Relaxed structures: SrHg2In2

In SrHg2In2, one In atom in 10 was replaced by Cd or Sn. All runs used one cell of 25 atoms, in which the atoms and the lattice relaxed.

SrHg2In2 (I4/mmm), relaxed in r2SCAN (VASP):
{"group": "I4/mmm", "cell": {"a": 4.617, "c": 12.823}, "sites": [["Hg", "4e", 0, 0, 0.3913], ["In", "4d", 0, 0.5, 0.25], ["Sr", "2a", 0, 0, 0]]}

SrHg2In2 (I4/mmm), relaxed in PBEsol (VASP):
{"group": "I4/mmm", "cell": {"a": 4.568, "c": 12.753}, "sites": [["Hg", "4e", 0, 0, 0.3919], ["In", "4d", 0, 0.5, 0.25], ["Sr", "2a", 0, 0, 0]]}

Cd substituting for In in SrHg2In2 (I4/mmm), 1 in 10, relaxed in r2SCAN (VASP):
{"group": "I-4", "cell": {"a": 10.369, "c": 12.709}, "sites": [["Cd", "2d", 0, 0.5, 0.75], ["Hg", "4e", 0, 0, 0.39], ["Hg", "8g", 0.0993, 0.3019, 0.8908], ["Hg", "8g", 0.1026, 0.2997, 0.1102], ["In", "2c", 0, 0.5, 0.25], ["In", "8g", 0.0986, 0.7966, 0.75], ["In", "8g", 0.0986, 0.8008, 0.2483], ["Sr", "2a", 0, 0, 0], ["Sr", "8g", 0.0998, 0.3, 0.4987]]}

Cd substituting for In in SrHg2In2 (I4/mmm), 1 in 10, relaxed in PBEsol (VASP):
{"group": "I-4", "cell": {"a": 10.255, "c": 12.648}, "sites": [["Cd", "2d", 0, 0.5, 0.75], ["Hg", "4e", 0, 0, 0.3906], ["Hg", "8g", 0.0988, 0.3021, 0.8916], ["Hg", "8g", 0.1026, 0.2996, 0.1098], ["In", "2c", 0, 0.5, 0.25], ["In", "8g", 0.0986, 0.7964, 0.7497], ["In", "8g", 0.099, 0.8009, 0.2482], ["Sr", "2a", 0, 0, 0], ["Sr", "8g", 0.0999, 0.3, 0.4989]]}

Sn substituting for In in SrHg2In2 (I4/mmm), 1 in 10, relaxed in r2SCAN (VASP):
{"group": "I-4", "cell": {"a": 10.266, "c": 12.966}, "sites": [["Hg", "4e", 0, 0, 0.3927], ["Hg", "8g", 0.0967, 0.3005, 0.1077], ["Hg", "8g", 0.1032, 0.2958, 0.893], ["In", "2c", 0, 0.5, 0.25], ["In", "8g", 0.1006, 0.7998, 0.2524], ["In", "8g", 0.1009, 0.8014, 0.7506], ["Sn", "2d", 0, 0.5, 0.75], ["Sr", "2a", 0, 0, 0], ["Sr", "8g", 0.0998, 0.3, 0.5023]]}

Sn substituting for In in SrHg2In2 (I4/mmm), 1 in 10, relaxed in PBEsol (VASP):
{"group": "I-4", "cell": {"a": 10.161, "c": 12.896}, "sites": [["Hg", "4e", 0, 0, 0.3931], ["Hg", "8g", 0.097, 0.3004, 0.107], ["Hg", "8g", 0.1029, 0.296, 0.893], ["In", "2c", 0, 0.5, 0.25], ["In", "8g", 0.1003, 0.7996, 0.2523], ["In", "8g", 0.1009, 0.8016, 0.7506], ["Sn", "2d", 0, 0.5, 0.75], ["Sr", "2a", 0, 0, 0], ["Sr", "8g", 0.0998, 0.2998, 0.5019]]}
